Relaxed structures: Cu2ZnGeTe4

A uniaxial stress strained Cu2ZnGeTe4 along [100]. Positive strain is tensile. The atoms and the rest of the lattice relaxed, so that the only stress is the imposed one.

Cu2ZnGeTe4 (I-4), relaxed in vdW-DF3-opt2 (Quantum ESPRESSO):
{"group": "I-4", "cell": {"a": 6.038, "c": 12.019}, "sites": [["Cu", "2a", 0, 0, 0], ["Cu", "2d", 0, 0.5, 0.75], ["Ge", "2c", 0, 0.5, 0.25], ["Te", "8g", 0.2374, 0.2505, 0.8768], ["Zn", "2b", 0, 0, 0.5]]}

Cu2ZnGeTe4 (I-4), relaxed in HISS+SOC (our DFT code):
{"group": "I-4", "cell": {"a": 6.034, "c": 11.953}, "sites": [["Cu", "2a", 0, 0, 0], ["Cu", "2d", 0, 0.5, 0.75], ["Ge", "2c", 0, 0.5, 0.25], ["Te", "8g", 0.2455, 0.754, 0.1249], ["Zn", "2b", 0, 0, 0.5]]}

Cu2ZnGeTe4 (I-4), -2% uniaxial strain along [100], relaxed in r2SCAN (our DFT code):
{"group": "C2", "cell": {"a": 8.463, "b": 12.078, "c": 5.903, "beta": 134.21}, "sites": [["Cu", "2a", 0, 0.0005, 0], ["Cu", "2b", 0, 0.2501, 0.5], ["Ge", "2b", 0, 0.7499, 0.5], ["Te", "4c", 0.2398, 0.1239, 0.9902], ["Te", "4c", 0.2484, 0.8761, 0.4866], ["Zn", "2a", 0, 0.4995, 0]]}

Cu2ZnGeTe4 (I-4), -2% uniaxial strain along [100], relaxed in PBEsol (our DFT code):
{"group": "C2", "cell": {"a": 8.397, "b": 11.998, "c": 5.856, "beta": 134.2}, "sites": [["Cu", "2a", 0, 0.0005, 0], ["Cu", "2b", 0, 0.2501, 0.5], ["Ge", "2b", 0, 0.7499, 0.5], ["Te", "4c", 0.237, 0.1233, 0.9856], ["Te", "4c", 0.25, 0.8768, 0.4852], ["Zn", "2a", 0, 0.4995, 0]]}

Cu2ZnGeTe4 (I-4), -2% uniaxial strain along [100], relaxed in r2SCAN+D3(BJ)-ATM (our DFT code):
{"group": "C2", "cell": {"a": 8.423, "b": 12.021, "c": 5.874, "beta": 134.2}, "sites": [["Cu", "2a", 0, 0.0005, 0], ["Cu", "2b", 0, 0.2501, 0.5], ["Ge", "2b", 0, 0.7499, 0.5], ["Te", "4c", 0.2397, 0.1238, 0.9898], ["Te", "4c", 0.2486, 0.8762, 0.4866], ["Zn", "2a", 0, 0.4994, 0]]}

Cu2ZnGeTe4 (I-4), -2% uniaxial strain along [100], relaxed in HISS+SOC (our DFT code):
{"group": "C2", "cell": {"a": 8.477, "b": 12.04, "c": 5.914, "beta": 134.22}, "sites": [["Cu", "2a", 0, 0.0007, 0], ["Cu", "2b", 0, 0.25, 0.5], ["Ge", "2b", 0, 0.75, 0.5], ["Te", "4c", 0.2451, 0.875, 0.4897], ["Te", "4c", 0.2466, 0.125, 0.0001], ["Zn", "2a", 0, 0.4993, 0]]}

Cu2ZnGeTe4 (I-4), -1% uniaxial strain along [100], relaxed in r2SCAN (our DFT code):
{"group": "C2", "cell": {"a": 8.49, "b": 12.034, "c": 5.963, "beta": 134.61}, "sites": [["Cu", "2a", 0, 0.0003, 0], ["Cu", "2b", 0, 0.2501, 0.5], ["Ge", "2b", 0, 0.7499, 0.5], ["Te", "4c", 0.2396, 0.1238, 0.9904], ["Te", "4c", 0.2486, 0.8762, 0.4874], ["Zn", "2a", 0, 0.4997, 0]]}

Cu2ZnGeTe4 (I-4), -1% uniaxial strain along [100], relaxed in PBEsol (our DFT code):
{"group": "C2", "cell": {"a": 8.423, "b": 11.952, "c": 5.916, "beta": 134.6}, "sites": [["Cu", "2a", 0, 0.0002, 0], ["Cu", "2b", 0, 0.2501, 0.5], ["Ge", "2b", 0, 0.7499, 0.5], ["Te", "4c", 0.2367, 0.1232, 0.9858], ["Te", "4c", 0.2498, 0.3768, 0.514], ["Zn", "2a", 0, 0.4997, 0]]}

Cu2ZnGeTe4 (I-4), -1% uniaxial strain along [100], relaxed in r2SCAN+D3(BJ)-ATM (our DFT code):
{"group": "C2", "cell": {"a": 8.449, "b": 11.976, "c": 5.934, "beta": 134.6}, "sites": [["Cu", "2a", 0, 0.0003, 0], ["Cu", "2b", 0, 0.2501, 0.5], ["Ge", "2b", 0, 0.7499, 0.5], ["Te", "4c", 0.2395, 0.1238, 0.99], ["Te", "4c", 0.2488, 0.8762, 0.4874], ["Zn", "2a", 0, 0.4997, 0]]}

Cu2ZnGeTe4 (I-4), -1% uniaxial strain along [100], relaxed in HISS+SOC (our DFT code):
{"group": "C2", "cell": {"a": 8.505, "b": 11.996, "c": 5.974, "beta": 134.61}, "sites": [["Cu", "2a", 0, 0.0004, 0], ["Cu", "2b", 0, 0.25, 0.5], ["Ge", "2b", 0, 0.75, 0.5], ["Te", "4c", 0.2453, 0.8751, 0.4906], ["Te", "4c", 0.2463, 0.1249, 0.0004], ["Zn", "2a", 0, 0.4996, 0]]}

Cu2ZnGeTe4 (I-4), +1% uniaxial strain along [100], relaxed in r2SCAN (our DFT code):
{"group": "C2", "cell": {"a": 8.545, "b": 11.948, "c": 6.001, "beta": 134.61}, "sites": [["Cu", "2a", 0, 0.9997, 0], ["Cu", "2b", 0, 0.75, 0.5], ["Ge", "2b", 0, 0.25, 0.5], ["Te", "4c", 0.24, 0.8763, 0.991], ["Te", "4c", 0.2483, 0.1237, 0.4875], ["Zn", "2a", 0, 0.5003, 0]]}

Cu2ZnGeTe4 (I-4), +1% uniaxial strain along [100], relaxed in PBEsol (our DFT code):
{"group": "C2", "cell": {"a": 8.477, "b": 11.861, "c": 5.953, "beta": 134.6}, "sites": [["Cu", "2a", 0, 0.9997, 0], ["Cu", "2b", 0, 0.7499, 0.5], ["Ge", "2b", 0, 0.2501, 0.5], ["Te", "4c", 0.237, 0.8769, 0.9862], ["Te", "4c", 0.25, 0.1231, 0.4861], ["Zn", "2a", 0, 0.5003, 0]]}

Cu2ZnGeTe4 (I-4), +1% uniaxial strain along [100], relaxed in r2SCAN+D3(BJ)-ATM (our DFT code):
{"group": "C2", "cell": {"a": 8.504, "b": 11.89, "c": 5.973, "beta": 134.61}, "sites": [["Cu", "2a", 0, 0.9997, 0], ["Cu", "2b", 0, 0.7499, 0.5], ["Ge", "2b", 0, 0.25, 0.5], ["Te", "4c", 0.2398, 0.8764, 0.9906], ["Te", "4c", 0.2486, 0.1236, 0.4875], ["Zn", "2a", 0, 0.5003, 0]]}

Cu2ZnGeTe4 (I-4), +1% uniaxial strain along [100], relaxed in HISS+SOC (our DFT code):
{"group": "C2", "cell": {"a": 8.563, "b": 11.91, "c": 6.015, "beta": 134.62}, "sites": [["Cu", "2a", 0, 0.9996, 0], ["Cu", "2b", 0, 0.75, 0.5], ["Ge", "2b", 0, 0.25, 0.5], ["Te", "4c", 0.245, 0.1248, 0.4908], ["Te", "4c", 0.2469, 0.8752, 0.0013], ["Zn", "2a", 0, 0.5004, 0]]}

Cu2ZnGeTe4 (I-4), +2% uniaxial strain along [100], relaxed in r2SCAN (our DFT code):
{"group": "C2", "cell": {"a": 8.573, "b": 11.907, "c": 5.981, "beta": 134.22}, "sites": [["Cu", "2a", 0, 0.9994, 0], ["Cu", "2b", 0, 0.7499, 0.5], ["Ge", "2b", 0, 0.2501, 0.5], ["Te", "4c", 0.2406, 0.8764, 0.9914], ["Te", "4c", 0.2479, 0.1236, 0.4868], ["Zn", "2a", 0, 0.5006, 0]]}

Cu2ZnGeTe4 (I-4), +2% uniaxial strain along [100], relaxed in PBEsol (our DFT code):
{"group": "C2", "cell": {"a": 8.503, "b": 11.82, "c": 5.932, "beta": 134.21}, "sites": [["Cu", "2a", 0, 0.9995, 0], ["Cu", "2b", 0, 0.7499, 0.5], ["Ge", "2b", 0, 0.2501, 0.5], ["Te", "4c", 0.2375, 0.8769, 0.9865], ["Te", "4c", 0.2495, 0.123, 0.4853], ["Zn", "2a", 0, 0.5006, 0]]}

Cu2ZnGeTe4 (I-4), +2% uniaxial strain along [100], relaxed in vdW-DF3-opt2 (Quantum ESPRESSO):
{"group": "C2", "cell": {"a": 8.589, "b": 11.936, "c": 5.991, "beta": 134.19}, "sites": [["Cu", "2a", 0, 0.9994, 0], ["Cu", "2b", 0, 0.7499, 0.5], ["Ge", "2b", 0, 0.2501, 0.5], ["Te", "4c", 0.2385, 0.8769, 0.9873], ["Te", "4c", 0.2497, 0.123, 0.4862], ["Zn", "2a", 0, 0.5007, 0]]}

Cu2ZnGeTe4 (I-4), +2% uniaxial strain along [100], relaxed in r2SCAN+D3(BJ)-ATM (our DFT code):
{"group": "C2", "cell": {"a": 8.531, "b": 11.848, "c": 5.952, "beta": 134.22}, "sites": [["Cu", "2a", 0, 0.9994, 0], ["Cu", "2b", 0, 0.7499, 0.5], ["Ge", "2b", 0, 0.2501, 0.5], ["Te", "4c", 0.2404, 0.8764, 0.9909], ["Te", "4c", 0.2481, 0.1236, 0.4868], ["Zn", "2a", 0, 0.5006, 0]]}

Cu2ZnGeTe4 (I-4), +2% uniaxial strain along [100], relaxed in HISS+SOC (our DFT code):
{"group": "C2", "cell": {"a": 8.592, "b": 11.868, "c": 5.996, "beta": 134.24}, "sites": [["Cu", "2a", 0, 0.9992, 0], ["Cu", "2b", 0, 0.75, 0.5], ["Ge", "2b", 0, 0.25, 0.5], ["Te", "4c", 0.2444, 0.1247, 0.4901], ["Te", "4c", 0.2478, 0.8753, 0.002], ["Zn", "2a", 0, 0.5008, 0]]}

Cu2ZnGeTe4 (I-4), +2% uniaxial strain along [100], relaxed in LDA (CP2K):
{"group": "C2", "cell": {"a": 8.475, "b": 11.759, "c": 5.911, "beta": 134.21}, "sites": [["Cu", "2a", 0, 0.9994, 0], ["Cu", "2b", 0, 0.7499, 0.5], ["Ge", "2b", 0, 0.2501, 0.5], ["Te", "4c", 0.239, 0.8769, 0.9881], ["Te", "4c", 0.2494, 0.1231, 0.4865], ["Zn", "2a", 0, 0.5007, 0]]}

Cu2ZnGeTe4 (I-4), +2% uniaxial strain along [100], other dimensions held, relaxed in r2SCAN (our DFT code):
{"group": "C2", "cell": {"a": 8.604, "b": 11.993, "c": 6.023, "beta": 134.43}, "sites": [["Cu", "2a", 0, 0.0004, 0], ["Cu", "2b", 0, 0.2501, 0.5], ["Ge", "2b", 0, 0.7499, 0.5], ["Te", "4c", 0.2405, 0.1237, 0.4893], ["Te", "4c", 0.2479, 0.8763, 0.0086], ["Zn", "2a", 0, 0.4996, 0]]}

Cu2ZnGeTe4 (I-4), +2% uniaxial strain along [100], other dimensions held, relaxed in PBEsol (our DFT code):
{"group": "C2", "cell": {"a": 8.536, "b": 11.904, "c": 5.976, "beta": 134.43}, "sites": [["Cu", "2a", 0, 0.0004, 0], ["Cu", "2b", 0, 0.2501, 0.5], ["Ge", "2b", 0, 0.7499, 0.5], ["Te", "4c", 0.2373, 0.1231, 0.4879], ["Te", "4c", 0.2496, 0.8769, 0.0136], ["Zn", "2a", 0, 0.4996, 0]]}

Cu2ZnGeTe4 (I-4), +2% uniaxial strain along [100], other dimensions held, relaxed in r2SCAN+D3(BJ)-ATM (our DFT code):
{"group": "C2", "cell": {"a": 8.562, "b": 11.933, "c": 5.994, "beta": 134.43}, "sites": [["Cu", "2a", 0, 0.0004, 0], ["Cu", "2b", 0, 0.2501, 0.5], ["Ge", "2b", 0, 0.7499, 0.5], ["Te", "4c", 0.2403, 0.1237, 0.4894], ["Te", "4c", 0.2481, 0.8763, 0.0091], ["Zn", "2a", 0, 0.4996, 0]]}

Cu2ZnGeTe4 (I-4), +2% uniaxial strain along [100], other dimensions held, relaxed in HISS+SOC (our DFT code):
{"group": "C2", "cell": {"a": 8.62, "b": 11.953, "c": 6.034, "beta": 134.43}, "sites": [["Cu", "2a", 0, 0.0006, 0], ["Cu", "2b", 0, 0.25, 0.5], ["Ge", "2b", 0, 0.75, 0.5], ["Te", "4c", 0.2444, 0.8751, 0.9981], ["Te", "4c", 0.2479, 0.1249, 0.4933], ["Zn", "2a", 0, 0.4994, 0]]}
